Relaxed structures: Ti8Al2CN5

The amount of O in Ti8Al2CN5 was varied, by putting it in place of one N atom (site 3 of 3) in cells of 64 and 16 atoms. In each cell the atoms and the lattice relaxed.

Ti8Al2CN5 (P-3m1), relaxed in SCAN+rVV10 (VASP):
{"group": "P-3m1", "cell": {"a": 2.988, "c": 23.359}, "sites": [["Al", "2d", "1/3", "2/3", 0.2509], ["C", "1a", 0, 0, 0], ["N", "1b", 0, 0, 0.5], ["N", "2d", "1/3", "2/3", 0.605], ["N", "2d", "1/3", "2/3", 0.8926], ["Ti", "2c", 0, 0, 0.1567], ["Ti", "2c", 0, 0, 0.3459], ["Ti", "2d", "1/3", "2/3", 0.0533], ["Ti", "2d", "1/3", "2/3", 0.4462]]}

O substituting for N (site 3 of 3) in Ti8Al2CN5 (P-3m1), 5% O, relaxed in r2SCAN (our DFT code):
{"group": "P-3m1", "cell": {"a": 5.985, "c": 23.434}, "sites": [["Al", "2d", "1/3", "2/3", 0.7496], ["Al", "6i", 0.1663, 0.3325, 0.2505], ["C", "1a", 0, 0, 0], ["C", "3e", 0, 0.5, 0], ["N", "2d", "1/3", "2/3", 0.107], ["N", "2d", "1/3", "2/3", 0.3942], ["N", "3f", 0, 0.5, 0.5], ["N", "6i", 0.1664, 0.3329, 0.6048], ["N", "6i", 0.1667, 0.3334, 0.893], ["O", "1b", 0, 0, 0.5], ["Ti", "2c", 0, 0, 0.1558], ["Ti", "2c", 0, 0, 0.3464], ["Ti", "2d", "1/3", "2/3", 0.5534], ["Ti", "2d", "1/3", "2/3", 0.9469], ["Ti", "6i", 0.0002, 0.5001, 0.1558], ["Ti", "6i", 0.0007, 0.5003, 0.6539], ["Ti", "6i", 0.1667, 0.3333, 0.0531], ["Ti", "6i", 0.1708, 0.3416, 0.4451]]}

O substituting for N (site 3 of 3) in Ti8Al2CN5 (P-3m1), 5% O, relaxed in PBEsol (our DFT code):
{"group": "P-3m1", "cell": {"a": 5.951, "c": 23.28}, "sites": [["Al", "2d", "1/3", "2/3", 0.7497], ["Al", "6i", 0.1663, 0.3325, 0.2505], ["C", "1a", 0, 0, 0], ["C", "3e", 0, 0.5, 0], ["N", "2d", "1/3", "2/3", 0.1071], ["N", "2d", "1/3", "2/3", 0.394], ["N", "3f", 0, 0.5, 0.5], ["N", "6i", 0.1665, 0.333, 0.6051], ["N", "6i", 0.1667, 0.3334, 0.8929], ["O", "1b", 0, 0, 0.5], ["Ti", "2c", 0, 0, 0.1554], ["Ti", "2c", 0, 0, 0.3469], ["Ti", "2d", "1/3", "2/3", 0.5533], ["Ti", "2d", "1/3", "2/3", 0.9468], ["Ti", "6i", 0.0002, 0.5001, 0.1554], ["Ti", "6i", 0.0007, 0.5004, 0.6534], ["Ti", "6i", 0.1667, 0.3333, 0.0531], ["Ti", "6i", 0.1705, 0.341, 0.4453]]}

O substituting for N (site 3 of 3) in Ti8Al2CN5 (P-3m1), 5% O, relaxed in HSE06 (our DFT code):
{"group": "P-3m1", "cell": {"a": 5.954, "c": 23.304}, "sites": [["Al", "2d", "1/3", "2/3", 0.7497], ["Al", "6i", 0.1662, 0.3323, 0.2504], ["C", "1a", 0, 0, 0], ["C", "3e", 0, 0.5, 0], ["N", "2d", "1/3", "2/3", 0.1066], ["N", "2d", "1/3", "2/3", 0.394], ["N", "3f", 0, 0.5, 0.5], ["N", "6i", 0.1665, 0.333, 0.6048], ["N", "6i", 0.1667, 0.3334, 0.8933], ["O", "1b", 0, 0, 0.5], ["Ti", "2c", 0, 0, 0.1557], ["Ti", "2c", 0, 0, 0.3465], ["Ti", "2d", "1/3", "2/3", 0.5536], ["Ti", "2d", "1/3", "2/3", 0.9468], ["Ti", "6i", 0.0002, 0.5001, 0.1557], ["Ti", "6i", 0.0006, 0.5003, 0.6538], ["Ti", "6i", 0.1667, 0.3333, 0.0532], ["Ti", "6i", 0.1709, 0.3419, 0.4449]]}

O substituting for N (site 3 of 3) in Ti8Al2CN5 (P-3m1), 20% O, relaxed in r2SCAN (our DFT code):
16
Lattice="2.9948 0 0 -1.4974 2.5935 0 0 0 23.4978" pbc="T T T"
C 0 0 0
Ti 0 1.729 1.245
N 1.497 0.865 2.506
Ti 0 0 3.651
Al 0 1.729 5.868
Ti 0 0 8.122
N 1.497 0.865 9.258
Ti 0 1.729 10.387
O 0 0 11.749
Ti 1.497 0.865 13.111
N 0 1.729 14.239
Ti 0 0 15.376
Al 1.497 0.865 17.629
Ti 0 0 19.846
N 0 1.729 20.992
Ti 1.497 0.865 22.253

O substituting for N (site 3 of 3) in Ti8Al2CN5 (P-3m1), 20% O, relaxed in PBEsol (our DFT code):
16
Lattice="2.9778 0 0 -1.4889 2.5789 0 0 0 23.3417" pbc="T T T"
C 0 0 0
Ti 0 1.719 1.238
N 1.489 0.86 2.492
Ti 0 0 3.619
Al 0 1.719 5.83
Ti 0 0 8.079
N 1.489 0.86 9.193
Ti 0 1.719 10.325
O 0 0 11.671
Ti 1.489 0.86 13.017
N 0 1.719 14.149
Ti 0 0 15.262
Al 1.489 0.86 17.512
Ti 0 0 19.723
N 0 1.719 20.85
Ti 1.489 0.86 22.104

O substituting for N (site 3 of 3) in Ti8Al2CN5 (P-3m1), 20% O, relaxed in SCAN+rVV10 (VASP):
16
Lattice="2.9918 0 0 -1.4959 2.591 0 0 0 23.4709" pbc="T T T"
C 0 0 0
Ti 0 1.727 1.241
N 1.496 0.864 2.497
Ti 0 0 3.645
Al 0 1.727 5.858
Ti 0 0 8.103
N 1.496 0.864 9.246
Ti 0 1.727 10.374
O 0 0 11.735
Ti 1.496 0.864 13.097
N 0 1.727 14.225
Ti 0 0 15.368
Al 1.496 0.864 17.613
Ti 0 0 19.825
N 0 1.727 20.974
Ti 1.496 0.864 22.23

O substituting for N (site 3 of 3) in Ti8Al2CN5 (P-3m1), 20% O, relaxed in HSE06 (our DFT code):
16
Lattice="2.9787 0 0 -1.4894 2.5796 0 0 0 23.3888" pbc="T T T"
C 0 0 0
Ti 0 1.72 1.24
N 1.489 0.86 2.485
Ti 0 0 3.627
Al 0 1.72 5.834
Ti 0 0 8.084
N 1.489 0.86 9.205
Ti 0 1.72 10.332
O 0 0 11.694
Ti 1.489 0.86 13.057
N 0 1.72 14.184
Ti 0 0 15.305
Al 1.489 0.86 17.554
Ti 0 0 19.762
N 0 1.72 20.904
Ti 1.489 0.86 22.148
